MnFe2Ni3 (P4/mmm)

The starting structure is that of NiFe (P4/mmm), with 1/3 of the Fe replaced by Mn in one ordered arrangement.

How was it computed?
VASP relaxed the cell in PBE, with PBE PAW potentials (Mn_pv, Fe, Ni), a 500 eV cutoff, Gaussian smearing of 0.1 eV. A copy was also relaxed with the machine-learned potential PET-OMat-S.

Computing times, on virtual CPUs of a shared server
Method | k-points | One run
PBE (VASP) | 15×15×4 | 4.4 min on 6 CPUs
PET-OMat-S | n/a | under 1 s on 1 CPU
One run is the wall time to compute the 6-atom cell from scratch, at fixed geometry with those k-points, plus any analysis of its bands, orbitals and charges, which differs between methods.

The density of states is a broadened average over interpolated bands, and can be 20% or more from the value at the Fermi level itself. The formation energy's elemental references include antiferromagnetic fcc Mn. Bulk MnFe2Ni3 was computed with parallel spins. At its relaxed geometry under PBE, one antiparallel start ends within 15 meV per magnetic atom, so the true order is left open.

What does the calculation predict?
Property | Method and value
Formation energy (eV/atom) | PBE gives −0.023, PET-OMat-S gives −0.039
Spin moment per atom (μB) | PBE gives 1.56
Volume per atom (Å³) | PBE gives 11.36, PET-OMat-S gives 11.31
Bulk modulus (GPa) | PET-OMat-S gives 154
Density of states at E_F (states/eV per atom) | PBE gives 1.05

It has no band gap in PBE, and the states at the Fermi level are mainly Mn d, Ni d and Fe d.

What is known of its stability?
At 0 K, PET-OMat-S finds no imaginary vibration at the zone centre.

Where are the atoms?
The crystal is tetragonal (P4/mmm). Its primitive cell in JSON:
{"lattice_angstrom": [[2.5193, 0.0, 0.0], [0.0, 2.5193, 0.0], [0.0, 0.0, 10.7435]], "species": ["Mn", "Fe", "Fe", "Ni", "Ni", "Ni"], "fractional": [[0.0, 0.0, 0.5], [0.0, 0.0, 0.8338], [0.0, 0.0, 0.1662], [0.5, 0.5, 0.0], [0.5, 0.5, 0.3326], [0.5, 0.5, 0.6674]]}